Relaxed structures: LuPd2Si

Films of LuPd2Si with (100) faces were cut to different thicknesses. Each has the bulk's composition, and bare surfaces. The in-plane lattice was held at the bulk's, and all atoms relaxed.

The (100) surface of LuPd2Si (Pnma), 3.6 Å film, relaxed in r2SCAN:
8
Lattice="6.9624 0 0 0 5.4222 0 0 0 15.5532" pbc="T T F"
Pd 0.311 3.58 6.747
Pd 3.17 3.58 6.747
Si 5.222 2.125 6.92
Lu 1.741 0.627 7.326
Lu 5.222 4.795 8.227
Si 1.741 3.297 8.633
Pd 3.792 1.843 8.806
Pd 6.651 1.843 8.806

The (100) surface of LuPd2Si (Pnma), 3.6 Å film, relaxed in PBEsol:
8
Lattice="6.932 0 0 0 5.3756 0 0 0 15.5532" pbc="T T F"
Pd 0.313 3.554 6.758
Pd 3.153 3.554 6.758
Si 5.199 2.107 6.905
Lu 1.733 0.648 7.286
Lu 5.199 4.728 8.267
Si 1.733 3.268 8.648
Pd 3.779 1.822 8.795
Pd 6.619 1.822 8.795

The (100) surface of LuPd2Si (Pnma), 7.1 Å film, relaxed in r2SCAN:
16
Lattice="6.9624 0 0 0 5.4222 0 0 0 19.1054" pbc="T T F"
Pd 0.351 3.255 6.648
Pd 3.131 3.255 6.648
Si 5.222 1.977 6.877
Lu 1.741 0.749 7.542
Lu 5.222 4.702 7.961
Si 1.741 3.45 8.585
Pd 3.845 2.151 9.113
Pd 6.599 2.151 9.113
Pd 0.364 4.862 9.993
Pd 3.117 4.862 9.993
Si 5.222 0.738 10.521
Lu 1.741 1.991 11.144
Lu 5.222 3.461 11.563
Si 1.741 4.688 12.229
Pd 3.832 0.544 12.458
Pd 6.612 0.544 12.458

The (100) surface of LuPd2Si (Pnma), 7.1 Å film, relaxed in PBEsol:
16
Lattice="6.932 0 0 0 5.3756 0 0 0 19.1054" pbc="T T F"
Pd 0.352 3.244 6.669
Pd 3.114 3.244 6.669
Si 5.199 1.984 6.898
Lu 1.733 0.71 7.539
Lu 5.199 4.675 7.963
Si 1.733 3.391 8.602
Pd 3.829 2.127 9.113
Pd 6.569 2.127 9.113
Pd 0.363 4.815 9.992
Pd 3.103 4.815 9.992
Si 5.199 0.704 10.503
Lu 1.733 1.987 11.142
Lu 5.199 3.398 11.567
Si 1.733 4.672 12.207
Pd 3.818 0.556 12.437
Pd 6.58 0.556 12.437

The (100) surface of LuPd2Si (Pnma), 10.7 Å film, relaxed in r2SCAN:
24
Lattice="6.9624 0 0 0 5.4222 0 0 0 22.6576" pbc="T T F"
Pd 0.352 3.24 6.635
Pd 3.13 3.24 6.635
Si 5.222 1.898 6.882
Lu 1.741 0.76 7.512
Lu 5.222 4.632 7.945
Si 1.741 3.479 8.575
Pd 3.838 2.126 9.101
Pd 6.606 2.126 9.101
Pd 0.369 4.87 10.054
Pd 3.112 4.87 10.054
Si 5.222 0.665 10.462
Lu 1.741 2.025 11.143
Lu 5.222 3.398 11.514
Si 1.741 4.758 12.196
Pd 3.85 0.552 12.603
Pd 6.593 0.552 12.603
Pd 0.357 3.296 13.557
Pd 3.125 3.296 13.557
Si 5.222 1.943 14.083
Lu 1.741 0.79 14.712
Lu 5.222 4.662 15.146
Si 1.741 3.524 15.775
Pd 3.833 2.183 16.022
Pd 6.611 2.183 16.022

The (100) surface of LuPd2Si (Pnma), 10.7 Å film, relaxed in PBEsol:
24
Lattice="6.932 0 0 0 5.3756 0 0 0 22.6576" pbc="T T F"
Pd 0.353 3.245 6.671
Pd 3.113 3.245 6.671
Si 5.199 1.931 6.91
Lu 1.733 0.733 7.514
Lu 5.199 4.632 7.966
Si 1.733 3.43 8.607
Pd 3.822 2.116 9.109
Pd 6.576 2.116 9.109
Pd 0.367 4.837 10.055
Pd 3.099 4.837 10.055
Si 5.199 0.666 10.48
Lu 1.733 2.005 11.151
Lu 5.199 3.371 11.507
Si 1.733 4.709 12.177
Pd 3.833 0.538 12.602
Pd 6.565 0.538 12.602
Pd 0.356 3.259 13.549
Pd 3.11 3.259 13.549
Si 5.199 1.945 14.051
Lu 1.733 0.744 14.691
Lu 5.199 4.643 15.143
Si 1.733 3.445 15.748
Pd 3.819 2.131 15.987
Pd 6.579 2.131 15.987
